Relaxed structures: Nb2WMo2

Films of Nb2WMo2 with (0001) faces were cut to different thicknesses. Each has the bulk's composition, and bare surfaces. Indices refer to the conventional cell of the ordered crystal (R-3m). The in-plane lattice was held at the bulk's, and all atoms relaxed.

Nb2WMo2 (R-3m), relaxed in PBEsol (VASP):
{"group": "R-3m", "cell": {"a": 4.507, "c": 13.8}, "sites": [["Mo", "6c", 0, 0, 0.3027], ["Nb", "6c", 0, 0, 0.1015], ["W", "3b", 0, 0, 0.5]]}

The (0001) surface of Nb2WMo2 (R-3m), 4.6 Å film, relaxed in PBEsol (VASP):
5
Lattice="4.5074 0 0 -2.2537 3.9036 0 0 0 16.7544" pbc="T T F"
Mo 0 2.602 6.793
Nb 0 0 7.533
W 2.254 1.301 8.377
Nb 0 2.602 9.222
Mo 0 0 9.961

The (0001) surface of Nb2WMo2 (R-3m), 9.2 Å film, relaxed in PBEsol (VASP):
10
Lattice="4.5074 0 0 -2.2537 3.9036 0 0 0 21.3545" pbc="T T F"
Mo 0 2.602 6.822
Nb 0 0 7.513
W 2.254 1.301 8.307
Nb 0 2.602 9.303
Mo 0 0 10.229
Mo 2.254 1.301 11.125
Nb 0 2.602 12.051
W 0 0 13.047
Nb 2.254 1.301 13.841
Mo 0 2.602 14.533

The (0001) surface of Nb2WMo2 (R-3m), 13.8 Å film, relaxed in PBEsol (VASP):
15
Lattice="4.5074 0 0 -2.2537 3.9036 0 0 0 25.9547" pbc="T T F"
Mo 0 2.602 6.816
Nb 0 0 7.517
W 2.254 1.301 8.324
Nb 0 2.602 9.294
Mo 0 0 10.246
Mo 2.254 1.301 11.094
Nb 0 2.602 12.082
W 0 0 12.977
Nb 2.254 1.301 13.872
Mo 0 2.602 14.861
Mo 0 0 15.708
Nb 2.254 1.301 16.66
W 0 2.602 17.63
Nb 0 0 18.438
Mo 2.254 1.301 19.139
